Tetragonal Ni2Cu3Al3 from first principles

The starting structure is that of Cu (Fm-3m), with 1/4 of the Cu replaced by Ni and 3/8 of the Cu replaced by Al in one ordered arrangement.

How was it computed?
PBEsol: plane-wave DFT (VASP), gave the structure
PET-OMat-S: machine-learned potential, relaxed for itself

Computing times, on virtual CPUs of a shared Intel Xeon (Granite Rapids) server
Method | k-points | One run
PBEsol (VASP) | 12×12×4 | not given
r2SCAN (our DFT code) | 12×12×4 | 6.5 min on 1 CPU
PET-OMat-S | n/a | under 1 s on 1 CPU
One run is the wall time to compute the 8-atom cell from scratch, at fixed geometry with those k-points, plus any analysis of its bands, orbitals and charges, which differs between methods.

A machine-learned potential finds that this structure, once disturbed, distorts and gains at least 22 meV per atom. The density of states is a broadened average over interpolated bands, and can be 20% or more from the value at the Fermi level itself. The properties listed below are for a state with no moment on Ni.

What does the calculation predict?
Method | Formation energy (eV/atom) | Volume per atom (Å³) | Density of states at E_F (states/eV per atom)
PBEsol | −0.227 | 12.24 | 0.40
PET-OMat-S | −0.221 | 12.59 | n/a

It has no band gap in PBEsol. The force field EAM has no result, as it relaxes the crystal to another structure.

What is known of its stability?
At 0 K, PET-OMat-S finds it unstable against strain.

Where are the atoms?
The crystal is tetragonal (P4mm). Its primitive cell in POSCAR format:
Ni2Cu3Al3
1.0
3.0587 0 0
0 3.0587 0
0 0 10.4703
Al Ni Cu
3 2 3
Direct
0 0 0.0017
0 0 0.4844
0.5 0.5 0.6438
0 0 0.2473
0 0 0.7447
0.5 0.5 0.13
0.5 0.5 0.3695
0.5 0.5 0.8785